Ti6Ga2C (Fm-3m)

This crystal was derived from V6Al2C (Immm) by replacing V by Ti, then replacing Al by Ga.

Method
We optimised the atoms and lattice with plane-wave r2SCAN in VASP, keeping the symmetry. We then ran BEEF-vdW (VASP) on the result. For comparison we relaxed it with PBEsol (VASP) and the machine-learned potential MACE-MPA-0.

Computing times, on virtual CPUs of a shared AMD EPYC server
Method | k-points | One run
r2SCAN (VASP) | 8×8×8 | not given
r2SCAN (GPAW) | 8×8×8 | 4.6 min on 8 CPUs
PBEsol (VASP) | 8×8×8 | not given
BEEF-vdW (VASP) | 8×8×8 | not given
RPA@PBEsol (VASP) | n/a | not given
MACE-MPA-0 | n/a | under 1 s on 1 CPU
PBEsol+DMFT (w2dynamics) | 10×10×10 | not given
One run is the wall time to compute the 9-atom cell from scratch, at fixed geometry with those k-points, plus any analysis of its bands, orbitals and charges, which differs between methods. The RPA's time for a cell covers about twenty starts of its program, on the primitive cell and several k-meshes, which count as one run. DMFT's k-points and times are for primitive cells, which can have fewer atoms, and one run covers its bands and all the iterations of its loop.

r2SCAN tends to overstate a metal's moments. The formation energy's elemental references include diamond-cubic C. BEEF-vdW is a GGA with nonlocal correlation for dispersion forces, fitted with surface chemistry in mind. The density of states is a broadened average over interpolated bands, and can be 20% or more from the value at the Fermi level itself. The spins were started parallel, and another order may lie lower.

Structure
{"space_group": "Fm-3m (No. 225)", "abc_angstrom": [8.182, 8.182, 8.182], "angles": [90, 90, 90], "sites": [["C", "4a", 0, 0, 0], ["Ga", "8c", 0.25, 0.25, 0.25], ["Ti", "24e", 0, 0, 0.2547]]}

Properties
Property | Method and value
Formation energy (eV/atom) | r2SCAN gives −0.529, PBEsol gives −0.497, MACE-MPA-0 gives −0.507
Spin moment per atom (μB) | r2SCAN gives 0.32, PBEsol gives 0.21, BEEF-vdW gives 0.23
Volume per atom (Å³) | r2SCAN gives 15.22, PBEsol gives 14.77, MACE-MPA-0 gives 15.01
Bulk modulus (GPa) | MACE-MPA-0 gives 139
Density of states at E_F (states/eV per atom) | r2SCAN gives 1.02, PBEsol gives 1.23, BEEF-vdW gives 1.22

It has no band gap in r2SCAN, and the states at the Fermi level are mainly Ti d. Dynamical mean-field theory (PBEsol+DMFT in w2dynamics; U = 3.7 eV and J = 0.57 eV on Ti d) describes the paramagnet at 600 K. Such results depend on U and J. The paramagnet is a Fermi liquid. It has a mass enhancement of 1.3 and no large unscreened d moment.

Stability
At 0 K, MACE-MPA-0 finds no imaginary vibration in a supercell of 72 atoms. The RPA's numerical error is about 5 meV per atom in a crystal with a clear gap and 15 in one without, or at times three times that, so it doesn't resolve smaller differences. In RPA@PBEsol (VASP), at the r2SCAN geometry and so with some strain energy, this crystal's formation energy from the elements is −0.482 eV/atom.